Relaxed structures: Sc4AsSe3

In Sc4AsSe3, a fraction x of the Se atoms was replaced by S. Every composition used one cell of 16 atoms with 6 of these sites, and the atoms and the lattice relaxed.

Sc4AsSe3 (Cmmm), relaxed in PBEsol (VASP):
{"group": "Cmmm", "cell": {"a": 7.671, "b": 10.824, "c": 3.818}, "sites": [["As", "2c", 0, 0.5, 0.5], ["Sc", "4g", 0.239, 0.5, 0], ["Sc", "4j", 0, 0.2565, 0.5], ["Se", "2d", 0, 0, 0.5], ["Se", "4e", 0.25, 0.25, 0]]}

Sc8As2Se5S (Immm), relaxed in PBEsol (VASP):
{"group": "Immm", "cell": {"a": 7.598, "b": 7.615, "c": 10.754}, "sites": [["As", "2b", 0, 0.5, 0.5], ["As", "2c", 0, 0, 0.5], ["S", "2d", 0, 0.5, 0], ["Sc", "4i", 0, 0, 0.2561], ["Sc", "4j", 0, 0.5, 0.2475], ["Sc", "8n", 0.2471, 0.2426, 0.5], ["Se", "2a", 0, 0, 0], ["Se", "8k", 0.25, 0.25, 0.25]]}

Sc4AsSeS2 (Cmmm), relaxed in r2SCAN (VASP):
{"group": "Cmmm", "cell": {"a": 7.596, "b": 10.722, "c": 3.783}, "sites": [["As", "2c", 0, 0.5, 0.5], ["S", "4e", 0.25, 0.25, 0], ["Sc", "4g", 0.2395, 0.5, 0], ["Sc", "4j", 0, 0.2557, 0.5], ["Se", "2d", 0, 0, 0.5]]}

Sc4AsSeS2 (Cmmm), relaxed in PBEsol (VASP):
{"group": "Cmmm", "cell": {"a": 7.496, "b": 10.587, "c": 3.738}, "sites": [["As", "2c", 0, 0.5, 0.5], ["S", "4e", 0.25, 0.25, 0], ["Sc", "4g", 0.2419, 0.5, 0], ["Sc", "4j", 0, 0.2544, 0.5], ["Se", "2d", 0, 0, 0.5]]}

Sc8As2SeS5 (Immm), relaxed in PBEsol (VASP):
{"group": "Immm", "cell": {"a": 7.427, "b": 7.444, "c": 10.515}, "sites": [["As", "2b", 0, 0.5, 0.5], ["As", "2c", 0, 0, 0.5], ["S", "2d", 0, 0.5, 0], ["S", "8k", 0.25, 0.25, 0.25], ["Sc", "4i", 0, 0, 0.2539], ["Sc", "4j", 0, 0.5, 0.2467], ["Sc", "8n", 0.2497, 0.2432, 0.5], ["Se", "2a", 0, 0, 0]]}

Sc4AsS3 (Cmmm), relaxed in r2SCAN (VASP):
{"group": "Cmmm", "cell": {"a": 7.478, "b": 10.575, "c": 3.74}, "sites": [["As", "2c", 0, 0.5, 0.5], ["S", "2d", 0, 0, 0.5], ["S", "4e", 0.25, 0.25, 0], ["Sc", "4g", 0.2464, 0, 0], ["Sc", "4j", 0, 0.2481, 0.5]]}

Sc4AsS3 (Cmmm), relaxed in PBEsol (VASP):
{"group": "Cmmm", "cell": {"a": 7.389, "b": 10.442, "c": 3.691}, "sites": [["As", "2c", 0, 0.5, 0.5], ["S", "2d", 0, 0, 0.5], ["S", "4e", 0.25, 0.25, 0], ["Sc", "4g", 0.2433, 0, 0], ["Sc", "4j", 0, 0.2466, 0.5]]}
